Relaxed structures: MoSiC2

In MoSiC2, every Mo atom was replaced by V, Nb, Ta or W. Each began in the structure of MoSiC2, and the atoms and the lattice relaxed within its symmetry.

VSiC2 (P3m1), spin-polarized, relaxed in PBEsol (GPAW):
{"group": "P3m1", "cell": {"a": 3.111, "c": 15.542}, "sites": [["C", "1a", 0, 0, 0.458], ["C", "1a", 0, 0, 0.7944], ["C", "1b", "1/3", "2/3", 0.1289], ["C", "1b", "1/3", "2/3", 0.6185], ["C", "1c", "2/3", "1/3", 0.2975], ["C", "1c", "2/3", "1/3", 0.956], ["Si", "1a", 0, 0, 0.3333], ["Si", "1b", "1/3", "2/3", 0.4966], ["Si", "1c", "2/3", "1/3", 0.8319], ["V", "1a", 0, 0, 0.6661], ["V", "1b", "1/3", "2/3", 0.0048], ["V", "1c", "2/3", "1/3", 0.1677]]}

NbSiC2 (P3m1), relaxed in PBEsol (GPAW):
{"group": "P3m1", "cell": {"a": 3.201, "c": 16.384}, "sites": [["C", "1a", 0, 0, 0.4604], ["C", "1a", 0, 0, 0.794], ["C", "1b", "1/3", "2/3", 0.1281], ["C", "1b", "1/3", "2/3", 0.6104], ["C", "1c", "2/3", "1/3", 0.3095], ["C", "1c", "2/3", "1/3", 0.9459], ["Nb", "1a", 0, 0, 0.6633], ["Nb", "1b", "1/3", "2/3", 0.0017], ["Nb", "1c", "2/3", "1/3", 0.1767], ["Si", "1a", 0, 0, 0.3411], ["Si", "1b", "1/3", "2/3", 0.4948], ["Si", "1c", "2/3", "1/3", 0.8278]]}

WSiC2 (P3m1), relaxed in PBEsol (GPAW):
{"group": "P3m1", "cell": {"a": 3.088, "c": 16.66}, "sites": [["C", "1a", 0, 0, 0.4585], ["C", "1a", 0, 0, 0.7932], ["C", "1b", "1/3", "2/3", 0.1235], ["C", "1b", "1/3", "2/3", 0.6096], ["C", "1c", "2/3", "1/3", 0.3066], ["C", "1c", "2/3", "1/3", 0.9428], ["Si", "1a", 0, 0, 0.3426], ["Si", "1b", "1/3", "2/3", 0.4946], ["Si", "1c", "2/3", "1/3", 0.8289], ["W", "1a", 0, 0, 0.6673], ["W", "1b", "1/3", "2/3", 0.005], ["W", "1c", "2/3", "1/3", 0.1812]]}

VSiC2 (P3m1), held on the lattice of MoSiC2, spin-polarized, relaxed in PBEsol (GPAW):
{"group": "P3m1", "cell": {"a": 3.1, "c": 16.466}, "sites": [["C", "1a", 0, 0, 0.4577], ["C", "1a", 0, 0, 0.794], ["C", "1b", "1/3", "2/3", 0.1277], ["C", "1b", "1/3", "2/3", 0.6164], ["C", "1c", "2/3", "1/3", 0.2983], ["C", "1c", "2/3", "1/3", 0.9539], ["Si", "1a", 0, 0, 0.3354], ["Si", "1b", "1/3", "2/3", 0.4965], ["Si", "1c", "2/3", "1/3", 0.8314], ["V", "1a", 0, 0, 0.6667], ["V", "1b", "1/3", "2/3", 0.0052], ["V", "1c", "2/3", "1/3", 0.1706]]}
